Ba2CaAu (R3m)

The starting structure is a calculated one from the Alexandria database (agm003169936).

How was it computed?
Structure relaxed by r2SCAN in our DFT code. Also run on that structure: the hybrid HSE06 (our DFT code). Relaxed separately: PBEsol (our DFT code) and the machine-learned potential PET-MAD-S 1.6.

Computing times, on virtual CPUs of a shared AMD EPYC server
Method | k-points | One run
r2SCAN (our DFT code) | 10×10×10 | 2.1 min on 1 CPU
r2SCAN (VASP) | 10×10×10 | not given
PBEsol (our DFT code) | 10×10×10 | 77 s on 1 CPU
r2SCAN+SOC (our DFT code) | 10×10×10 | 2.1 min on 2 CPUs
HSE06 (our DFT code) | 10×10×10 | 63 s on 16 CPUs
HISS (our DFT code) | 10×10×10 | 62 s on 16 CPUs
PET-MAD-S 1.6 | n/a | under 1 s on 1 CPU
One run is the wall time to compute the 4-atom cell from scratch, at fixed geometry with those k-points, plus any analysis of its bands, orbitals and charges, which differs between methods.

The Fermi velocity is from interpolated bands, which at times puts it 10 to 20% too low. HSE06 tends to make a metal's bands too wide and its moments too large, so a GGA is often nearer to measurement. The density of states is a broadened average over interpolated bands, and can be 20% or more from the value at the Fermi level itself.

Where are the atoms?
The crystal is trigonal, R3m (No. 160, hexagonal axes), with a = 4.511 Å, c = 32.621 Å. Its sites are Ca 3a (0, 0, 0.4384); Ba 3a (0, 0, 0.0011), 3a (0, 0, 0.2110); Au 3a (0, 0, 0.7274).

What is known of its stability?
At 0 K, PBEsol finds no imaginary vibration at the zone centre.

What does the calculation predict?
Property | r2SCAN | HSE06 | PBEsol | PET-MAD-S 1.6
Formation energy (eV/atom) | −0.371 | n/a | −0.320 | −0.372
Volume per atom (Å³) | 47.90 | n/a | 44.54 | 47.28
Bulk modulus (GPa) | n/a | n/a | n/a | 13
Density of states at E_F (states/eV per atom) | 1.17 | 1.05 | 1.15 | n/a
Highest phonon at Γ (cm⁻¹) | n/a | n/a | 150 | 151
Mean Fermi velocity (10⁵ m/s) | 2.2 | 2.6 | 2.2 | n/a

It has no band gap in r2SCAN. It has none in HSE06 or HISS either.